Relaxed structures: Cu2GeSe2Te

In Cu2GeSe2Te, every Ge atom was replaced by Si, Ti or Pb. Each began in the structure of Cu2GeSe2Te, and the atoms and the lattice relaxed within its symmetry.

Cu2GeSe2Te (Imm2), relaxed in PBEsol (VASP):
{"group": "Imm2", "cell": {"a": 4.049, "b": 11.864, "c": 5.682}, "sites": [["Cu", "4d", 0, 0.3239, 0.9983], ["Ge", "2a", 0, 0, 0.0607], ["Se", "4d", 0, 0.1737, 0.2771], ["Te", "2b", 0, 0.5, 0.256]]}

Cu2SiSe2Te (Imm2), relaxed in PBEsol (VASP):
{"group": "Imm2", "cell": {"a": 3.994, "b": 11.662, "c": 5.661}, "sites": [["Cu", "4d", 0, 0.3261, 0.9972], ["Se", "4d", 0, 0.169, 0.2692], ["Si", "2a", 0, 0, 0.064], ["Te", "2b", 0, 0.5, 0.2708]]}

Cu2TiSe2Te (Imm2), relaxed in r2SCAN (VASP):
{"group": "Imm2", "cell": {"a": 4.059, "b": 11.87, "c": 5.833}, "sites": [["Cu", "4d", 0, 0.3217, 0.9971], ["Se", "4d", 0, 0.1711, 0.2754], ["Te", "2b", 0, 0.5, 0.262], ["Ti", "2a", 0, 0, 0.0608]]}

Cu2TiSe2Te (Imm2), relaxed in PBEsol (VASP):
{"group": "Imm2", "cell": {"a": 4.011, "b": 11.763, "c": 5.781}, "sites": [["Cu", "4d", 0, 0.3231, 0.0046], ["Se", "4d", 0, 0.1734, 0.7243], ["Te", "2b", 0, 0.5, 0.7385], ["Ti", "2a", 0, 0, 0.9361]]}

Cu2PbSe2Te (Imm2), relaxed in PBEsol (VASP):
{"group": "Imm2", "cell": {"a": 4.105, "b": 12.589, "c": 5.876}, "sites": [["Cu", "4d", 0, 0.3185, 0.0039], ["Pb", "2a", 0, 0, 0.0611], ["Se", "4d", 0, 0.1909, 0.2981], ["Te", "2b", 0, 0.5, 0.2026]]}

Cu2PbSe2Te (Imm2), held on the lattice of Cu2GeSe2Te, relaxed in r2SCAN (VASP):
{"group": "Imm2", "cell": {"a": 4.067, "b": 11.937, "c": 5.731}, "sites": [["Cu", "4d", 0, 0.3191, 0.9953], ["Pb", "2a", 0, 0, 0.0639], ["Se", "4d", 0, 0.1919, 0.3004], ["Te", "2b", 0, 0.5, 0.2124]]}

Cu2PbSe2Te (Imm2), held on the lattice of Cu2GeSe2Te, relaxed in PBEsol (VASP):
{"group": "Imm2", "cell": {"a": 4.049, "b": 11.864, "c": 5.682}, "sites": [["Cu", "4d", 0, 0.3199, 0.992], ["Pb", "2a", 0, 0, 0.0679], ["Se", "4d", 0, 0.1949, 0.3021], ["Te", "2b", 0, 0.5, 0.2114]]}
